Relaxed structures: MgCdZn2S4

Films of MgCdZn2S4 with (11-20) faces were cut to different thicknesses. Each has the bulk's composition, and bare surfaces. The in-plane lattice was held at the bulk's, and all atoms relaxed.

MgCdZn2S4 (P3m1), relaxed in PBE (GPAW):
{"group": "P3m1", "cell": {"a": 3.971, "c": 13.042}, "sites": [["Cd", "1a", 0, 0, 0.0029], ["Mg", "1a", 0, 0, 0.499], ["S", "1a", 0, 0, 0.1986], ["S", "1a", 0, 0, 0.6884], ["S", "1b", "1/3", "2/3", 0.4357], ["S", "1c", "2/3", "1/3", 0.9253], ["Zn", "1b", "1/3", "2/3", 0.2552], ["Zn", "1c", "2/3", "1/3", 0.745]]}

The (11-20) surface of MgCdZn2S4 (P3m1), 4.0 Å film, relaxed in PBE (GPAW):
16
Lattice="13.0417 0 0 0 6.8788 0 0 0 14.9857" pbc="T T F"
S 1.079 5.715 6.237
S 7.508 1.147 6.367
S 10.585 3.427 6.426
S 4.137 3.471 6.456
Mg 6.422 3.128 7.084
Cd 12.953 3.711 7.11
Zn 9.6 1.508 7.188
Zn 3.143 5.408 7.151
Zn 3.143 1.968 7.835
Zn 9.6 4.948 7.798
Cd 12.953 0.272 7.876
Mg 6.422 6.567 7.902
S 4.137 0.031 8.53
S 7.508 4.587 8.618
S 10.585 6.866 8.559
S 1.079 2.276 8.748

The (11-20) surface of MgCdZn2S4 (P3m1), 6.0 Å film, relaxed in PBE (GPAW):
24
Lattice="13.0417 0 0 0 6.8788 0 0 0 16.9715" pbc="T T F"
S 1.031 5.877 6.269
S 7.43 1.036 6.397
S 10.449 3.503 6.45
S 4.063 3.358 6.456
Mg 6.428 3.172 6.744
Cd 12.893 3.755 6.718
Zn 3.153 5.385 6.93
Zn 9.583 1.458 6.964
Zn 3.397 2.335 8.486
S 1.01 2.359 8.486
S 7.421 4.543 8.486
Zn 9.805 4.538 8.486
Cd 0.184 6.848 8.486
S 4.125 6.873 8.486
Mg 6.651 6.868 8.486
S 10.59 6.85 8.486
Zn 9.583 1.458 10.007
Zn 3.153 5.385 10.042
Mg 6.428 3.172 10.228
Cd 12.893 3.755 10.254
S 4.063 3.358 10.515
S 10.449 3.503 10.522
S 7.43 1.036 10.574
S 1.031 5.877 10.703

The (11-20) surface of MgCdZn2S4 (P3m1), 7.9 Å film, relaxed in PBE (GPAW):
32
Lattice="13.0417 0 0 0 6.8788 0 0 0 18.9572" pbc="T T F"
S 1.039 5.82 6.179
S 7.427 1.08 6.35
S 4.054 3.385 6.475
S 10.45 3.488 6.465
Cd 12.887 3.748 6.803
Mg 6.402 3.171 6.851
Zn 3.116 5.388 7.017
Zn 9.543 1.478 7.059
Cd 0.086 6.872 8.259
Mg 6.603 6.859 8.347
Zn 3.359 2.29 8.409
Zn 9.787 4.578 8.418
S 0.992 2.333 8.526
S 7.412 4.561 8.546
S 4.107 6.867 8.522
S 10.549 6.868 8.531
S 7.412 1.122 10.412
S 4.107 3.428 10.436
S 10.549 3.429 10.426
S 0.992 5.773 10.431
Zn 9.787 1.139 10.539
Zn 3.359 5.73 10.548
Mg 6.603 3.42 10.61
Cd 0.086 3.432 10.698
Zn 3.116 1.949 11.94
Zn 9.543 4.918 11.898
Mg 6.402 6.61 12.107
Cd 12.887 0.308 12.154
S 10.45 0.048 12.492
S 4.054 6.825 12.482
S 7.427 4.519 12.607
S 1.039 2.38 12.778

The (11-20) surface of MgCdZn2S4 (P3m1), 9.9 Å film, relaxed in PBE (GPAW):
40
Lattice="13.0417 0 0 0 6.8788 0 0 0 20.9429" pbc="T T F"
S 1.03 5.85 6.186
S 7.412 1.064 6.378
S 4.045 3.386 6.493
S 10.424 3.492 6.489
Cd 12.866 3.768 6.716
Mg 6.4 3.176 6.793
Zn 3.107 5.392 7.009
Zn 9.532 1.472 7.061
Cd 0.088 6.851 8.314
S 0.993 2.321 8.401
Mg 6.595 6.876 8.407
S 4.096 0 8.52
Zn 3.36 2.307 8.455
S 7.404 4.576 8.476
Zn 9.772 4.565 8.472
S 10.544 6.854 8.529
S 7.396 1.118 10.471
Zn 9.779 1.136 10.471
Cd 0.028 3.41 10.471
S 4.085 3.42 10.471
Mg 6.57 3.432 10.471
S 10.501 3.434 10.471
Zn 3.343 5.717 10.471
S 0.974 5.77 10.471
S 4.096 0 12.423
S 10.544 6.854 12.414
S 0.993 2.321 12.542
Zn 3.36 2.307 12.487
S 7.404 4.576 12.467
Zn 9.772 4.565 12.471
Mg 6.595 6.876 12.536
Cd 0.088 6.851 12.629
Zn 9.532 1.472 13.882
Zn 3.107 5.392 13.934
Mg 6.4 3.176 14.15
Cd 12.866 3.768 14.227
S 4.045 3.386 14.45
S 10.424 3.492 14.454
S 7.412 1.064 14.565
S 1.03 5.85 14.757
